Computed properties of SrCdIn (C2/m)

This crystal was modelled from SrAgIn (C2/m) by replacing Ag by Cd.

The DFT code relaxed the cell in r2SCAN, with the DFT code's soft PAW datasets, plane waves to 500 eV, Gaussian smearing of 0.1 eV. A copy was also relaxed with the hybrid HSE06.

Computing times, on virtual CPUs of a shared AMD EPYC server
Method | k-points | One run
r2SCAN | 8×8×6 | 92 s on 1 CPU
r2SCAN+SOC | 8×8×6 | 1.8 min on 2 CPUs
HSE06 | 7×7×5 | 45 s on 6 CPUs
HISS | 7×7×5 | 48 s on 6 CPUs
One run is the wall time to compute the 6-atom cell from scratch, at fixed geometry with those k-points, plus any analysis of its bands, orbitals and charges, which differs between methods.

The plasma energy is the unscreened one, from the bands' slopes on the Fermi surface, which was sampled on a fine grid of its own, and not on the k-mesh. It is not the plasmon's energy, which is shifted by transitions between bands. Among metals that have been measured, Drude fits to optical data mostly come within 10% of such values for simple and noble metals. They are up to about 40% lower for transition metals and their compounds, and lower still for strongly correlated ones. The mean over directions is a root mean square. The resistivity is only the part that phonons cause in a perfect, ordered crystal, by the Boltzmann equation with harmonic phonons and no thermal expansion. In tests, half of 74 compounds measured 1.1 to 2 times r2SCAN's value, or 1.2 to 2.1 times PBEsol's, in part from their defects. A quarter measured more, carbides often several times as much, and a few about a third less than was computed. The mean over directions is the inverse of the mean conductivity, and is near a polycrystal's value. HSE06 tends to make a metal's bands too wide and its moments too large, so a GGA is often nearer to measurement.

data_SrCdIn
_symmetry_space_group_name_H-M 'C2/m'
_symmetry_Int_Tables_number 12
_cell_length_a 11.797
_cell_length_b 5.028
_cell_length_c 8.064
_cell_angle_alpha 90
_cell_angle_beta 132.7
_cell_angle_gamma 90
loop_
_atom_site_label
_atom_site_fract_x
_atom_site_fract_y
_atom_site_fract_z
Sr1 0.0392 0 0.2919
Cd1 0.3362 0 0.2843
In1 0.6639 0 0.1132

At 0 K, r2SCAN finds no imaginary vibration in a supercell of 48 atoms.

Formation energy (eV/atom): r2SCAN gives −0.515, HSE06 gives −0.457
Volume per atom (Å³): r2SCAN gives 29.29, HSE06 gives 29.73
Resistivity from phonons at 300 K (mean over directions), in μΩ cm: r2SCAN gives 33.1
Drude plasma energy (mean over directions), in eV: r2SCAN gives 3.60

It has no band gap in r2SCAN. It has none in HSE06 or HISS either.